NbW2MoS8 (Pm)

The starting structure is that of WS2 (R3m), with 1/4 of the W replaced by Mo and 1/4 of the W replaced by Nb in one ordered arrangement.

Method
Structure relaxed by r2SCAN+D3(BJ) in our DFT code. Also run on that structure: the hybrid HSE06+D3(BJ) (our DFT code). Relaxed separately: rVV10 (our DFT code).

Computing times, on virtual CPUs of a shared AMD EPYC server
Method | k-points | One run
r2SCAN+D3(BJ) (our DFT code) | 5×10×4 | 2.2 min on 1 CPU
r2SCAN+D3(BJ) (VASP) | 5×10×4 | not given
rVV10 (our DFT code) | 5×10×4 | 99 s on 1 CPU
HLE17 (VASP) | 5×10×4 | not given
r2SCAN (our DFT code) | 5×10×4 | 97 s on 1 CPU
HSE06+D3(BJ) (our DFT code) | 5×10×4 | 76 s on 8 CPUs
One run is the wall time to compute the 12-atom cell from scratch, at fixed geometry with those k-points, plus any analysis of its bands, orbitals and charges, which differs between methods.

The formation energy's elemental references include the S8 molecule. HSE06+D3(BJ) tends to make a metal's bands too wide and its moments too large, so a GGA is often nearer to measurement. The density of states is a broadened average over interpolated bands, and can be 20% or more from the value at the Fermi level itself. The k-mesh alone can make changes of about 3% in the density of states, so its trend here is hardly resolved.

Properties
Property | r2SCAN+D3(BJ) | HSE06+D3(BJ) | rVV10
Formation energy (eV/atom) | −1.086 | n/a | −0.984
Volume per atom (Å³) | 18.11 | n/a | 18.76
Bulk modulus (GPa) | n/a | n/a | 58
Density of states within 0.4 eV of E_F (states/eV per atom) | 0.27 | 0.20 | 0.31

It has no band gap in r2SCAN+D3(BJ), and the states at the Fermi level are mainly Nb d, S p, W d and Mo d. It has none in HSE06+D3(BJ) either.

Structure
data_NbW2MoS8
_symmetry_space_group_name_H-M 'Pm'
_symmetry_Int_Tables_number 6
_cell_length_a 7.108
_cell_length_b 3.217
_cell_length_c 9.587
_cell_angle_alpha 90
_cell_angle_beta 97.42
_cell_angle_gamma 90
loop_
_atom_site_label
_atom_site_fract_x
_atom_site_fract_y
_atom_site_fract_z
S1 0.1597 0 0.4166
S2 0.4979 0 0.2465
S3 0.9129 0.5 0.1702
S4 0.2526 0.5 0
S5 0.6651 0 0.9255
S6 0.0098 0 0.7528
S7 0.4102 0.5 0.665
S8 0.7471 0.5 0.4958
Nb1 0.7519 0.5 0.7531
Mo1 0.495 0 0.4969
W1 0.001 0 0.0031
W2 0.247 0.5 0.2495